Relaxed structures: Ru2IrAg

In Ru2IrAg, every Ru atom was replaced by Cu, W or Pt. Each began in the structure of Ru2IrAg, and the atoms and the lattice relaxed within its symmetry.

Ru2IrAg (Pmmm), relaxed in r2SCAN (our DFT code):
{"group": "Pmmm", "cell": {"a": 2.694, "b": 3.874, "c": 5.597}, "sites": [["Ag", "1f", 0.5, 0.5, 0], ["Ir", "1h", 0.5, 0.5, 0.5], ["Ru", "2q", 0, 0, 0.2723]]}

Ru2IrAg (Pmmm), relaxed in rev-vdW-DF2 (VASP):
{"group": "Pmmm", "cell": {"a": 2.705, "b": 3.885, "c": 5.567}, "sites": [["Ag", "1f", 0.5, 0.5, 0], ["Ir", "1h", 0.5, 0.5, 0.5], ["Ru", "2q", 0, 0, 0.2685]]}

Ru2IrAg (Pmmm), relaxed in vdW-DF3-opt2 (Quantum ESPRESSO):
{"group": "Pmmm", "cell": {"a": 2.702, "b": 3.882, "c": 5.57}, "sites": [["Ag", "1f", 0.5, 0.5, 0], ["Ir", "1h", 0.5, 0.5, 0.5], ["Ru", "2q", 0, 0, 0.2695]]}

Ru2IrAg (Pmmm), relaxed in optB88-vdW (SIESTA):
{"group": "Pmmm", "cell": {"a": 2.724, "b": 3.891, "c": 5.679}, "sites": [["Ag", "1f", 0.5, 0.5, 0], ["Ir", "1h", 0.5, 0.5, 0.5], ["Ru", "2q", 0, 0, 0.2732]]}

Cu2IrAg (Pmmm), relaxed in PBEsol (our DFT code):
{"group": "Pmmm", "cell": {"a": 2.668, "b": 3.616, "c": 5.585}, "sites": [["Ag", "1f", 0.5, 0.5, 0], ["Cu", "2q", 0, 0, 0.2682], ["Ir", "1h", 0.5, 0.5, 0.5]]}

Cu2IrAg (Pmmm), relaxed in rev-vdW-DF2 (VASP):
{"group": "Pmmm", "cell": {"a": 2.686, "b": 3.669, "c": 5.634}, "sites": [["Ag", "1f", 0.5, 0.5, 0], ["Cu", "2q", 0, 0, 0.2685], ["Ir", "1h", 0.5, 0.5, 0.5]]}

Cu2IrAg (Pmmm), relaxed in vdW-DF3-opt2 (Quantum ESPRESSO):
{"group": "Pmmm", "cell": {"a": 2.696, "b": 3.612, "c": 5.641}, "sites": [["Ag", "1f", 0.5, 0.5, 0], ["Cu", "2q", 0, 0, 0.2687], ["Ir", "1h", 0.5, 0.5, 0.5]]}

Cu2IrAg (Pmmm), relaxed in optB88-vdW (SIESTA):
{"group": "Pmmm", "cell": {"a": 2.74, "b": 3.615, "c": 5.731}, "sites": [["Ag", "1f", 0.5, 0.5, 0], ["Cu", "2q", 0, 0, 0.2694], ["Ir", "1h", 0.5, 0.5, 0.5]]}

W2IrAg (Pmmm), relaxed in PBEsol (our DFT code):
{"group": "Pmmm", "cell": {"a": 2.733, "b": 4.079, "c": 5.455}, "sites": [["Ag", "1f", 0.5, 0.5, 0], ["Ir", "1h", 0.5, 0.5, 0.5], ["W", "2q", 0, 0, 0.2599]]}

W2IrAg (Pmmm), relaxed in rev-vdW-DF2 (VASP):
{"group": "Pmmm", "cell": {"a": 2.75, "b": 4.108, "c": 5.489}, "sites": [["Ag", "1f", 0.5, 0.5, 0], ["Ir", "1h", 0.5, 0.5, 0.5], ["W", "2q", 0, 0, 0.2597]]}

W2IrAg (Pmmm), relaxed in vdW-DF3-opt2 (Quantum ESPRESSO):
{"group": "Pmmm", "cell": {"a": 2.746, "b": 4.103, "c": 5.485}, "sites": [["Ag", "1f", 0.5, 0.5, 0], ["Ir", "1h", 0.5, 0.5, 0.5], ["W", "2q", 0, 0, 0.2601]]}

W2IrAg (Pmmm), relaxed in optB88-vdW (SIESTA):
{"group": "Pmmm", "cell": {"a": 2.763, "b": 4.133, "c": 5.529}, "sites": [["Ag", "1f", 0.5, 0.5, 0], ["Ir", "1h", 0.5, 0.5, 0.5], ["W", "2q", 0, 0, 0.2608]]}

Pt2IrAg (Pmmm), relaxed in rev-vdW-DF2 (VASP):
{"group": "Pmmm", "cell": {"a": 2.773, "b": 3.964, "c": 5.63}, "sites": [["Ag", "1f", 0.5, 0.5, 0], ["Ir", "1h", 0.5, 0.5, 0.5], ["Pt", "2q", 0, 0, 0.2611]]}

Pt2IrAg (Pmmm), relaxed in vdW-DF3-opt2 (Quantum ESPRESSO):
{"group": "Pmmm", "cell": {"a": 2.77, "b": 3.955, "c": 5.63}, "sites": [["Ag", "1f", 0.5, 0.5, 0], ["Ir", "1h", 0.5, 0.5, 0.5], ["Pt", "2q", 0, 0, 0.2614]]}

Pt2IrAg (Pmmm), relaxed in optB88-vdW (SIESTA):
{"group": "Pmmm", "cell": {"a": 2.795, "b": 3.994, "c": 5.703}, "sites": [["Ag", "1f", 0.5, 0.5, 0], ["Ir", "1h", 0.5, 0.5, 0.5], ["Pt", "2q", 0, 0, 0.2633]]}

Cu2IrAg (Pmmm), held on the lattice of Ru2IrAg, relaxed in r2SCAN (our DFT code):
{"group": "Pmmm", "cell": {"a": 2.694, "b": 3.875, "c": 5.597}, "sites": [["Ag", "1f", 0.5, 0.5, 0], ["Cu", "2q", 0, 0, 0.2769], ["Ir", "1h", 0.5, 0.5, 0.5]]}

Cu2IrAg (Pmmm), held on the lattice of Ru2IrAg, relaxed in PBEsol (our DFT code):
{"group": "Pmmm", "cell": {"a": 2.689, "b": 3.854, "c": 5.521}, "sites": [["Ag", "1f", 0.5, 0.5, 0], ["Cu", "2q", 0, 0, 0.2731], ["Ir", "1h", 0.5, 0.5, 0.5]]}

Cu2IrAg (Pmmm), held on the lattice of Ru2IrAg, relaxed in rev-vdW-DF2 (VASP):
{"group": "Pmmm", "cell": {"a": 2.705, "b": 3.885, "c": 5.567}, "sites": [["Ag", "1f", 0.5, 0.5, 0], ["Cu", "2q", 0, 0, 0.2726], ["Ir", "1h", 0.5, 0.5, 0.5]]}

Cu2IrAg (Pmmm), held on the lattice of Ru2IrAg, relaxed in vdW-DF3-opt2 (Quantum ESPRESSO):
{"group": "Pmmm", "cell": {"a": 2.702, "b": 3.882, "c": 5.57}, "sites": [["Ag", "1f", 0.5, 0.5, 0], ["Cu", "2q", 0, 0, 0.2737], ["Ir", "1h", 0.5, 0.5, 0.5]]}

Cu2IrAg (Pmmm), held on the lattice of Ru2IrAg, relaxed in optB88-vdW (SIESTA):
{"group": "Pmmm", "cell": {"a": 2.724, "b": 3.892, "c": 5.679}, "sites": [["Ag", "1f", 0.5, 0.5, 0], ["Cu", "2q", 0, 0, 0.2741], ["Ir", "1h", 0.5, 0.5, 0.5]]}
